Relaxed structures: MnFeCoGa

One point defect at a time was put into MnFeCoGa: Fe-on-Co antisite; Fe-on-Ga antisite. The perfect cell has 32 atoms. Its lattice was held, and the atoms relaxed.

MnFeCoGa (F-43m), spin-polarized, relaxed in PBEsol (VASP):
{"group": "F-43m", "cell": {"a": 5.623}, "sites": [["Co", "4c", 0.25, 0.25, 0.25], ["Fe", "4d", 0.25, 0.25, 0.75], ["Ga", "4a", 0, 0, 0], ["Mn", "4b", 0, 0, 0.5]]}

A neutral Fe-on-Co antisite in MnFeCoGa (F-43m), 32-atom cell, spin-polarized, relaxed in PBEsol (VASP) (doubtful):
{"group": "F-43m", "cell": {"a": 11.246}, "sites": [["Co", "4b", 0, 0, 0.5], ["Co", "24g", 0.0003, 0.25, 0.75], ["Fe", "4a", 0, 0, 0], ["Fe", "4c", 0.25, 0.25, 0.25], ["Fe", "4d", 0.25, 0.25, 0.75], ["Fe", "24f", 0, 0, 0.2489], ["Ga", "16e", 0.125, 0.125, 0.625], ["Ga", "16e", 0.1257, 0.1257, 0.1257], ["Mn", "16e", 0.1253, 0.1253, 0.3747], ["Mn", "16e", 0.1255, 0.1255, 0.8745]]}

A neutral Fe-on-Ga antisite in MnFeCoGa (F-43m), 32-atom cell, spin-polarized, relaxed in PBEsol (VASP) (doubtful):
{"group": "F-43m", "cell": {"a": 11.246}, "sites": [["Co", "16e", 0.1237, 0.1237, 0.3763], ["Co", "16e", 0.1243, 0.1243, 0.8757], ["Fe", "4a", 0, 0, 0], ["Fe", "16e", 0.1194, 0.1194, 0.1194], ["Fe", "16e", 0.1253, 0.1253, 0.6253], ["Ga", "4b", 0, 0, 0.5], ["Ga", "24g", 0.0028, 0.25, 0.25], ["Mn", "4c", 0.25, 0.25, 0.25], ["Mn", "4d", 0.25, 0.25, 0.75], ["Mn", "24f", 0, 0, 0.2505]]}
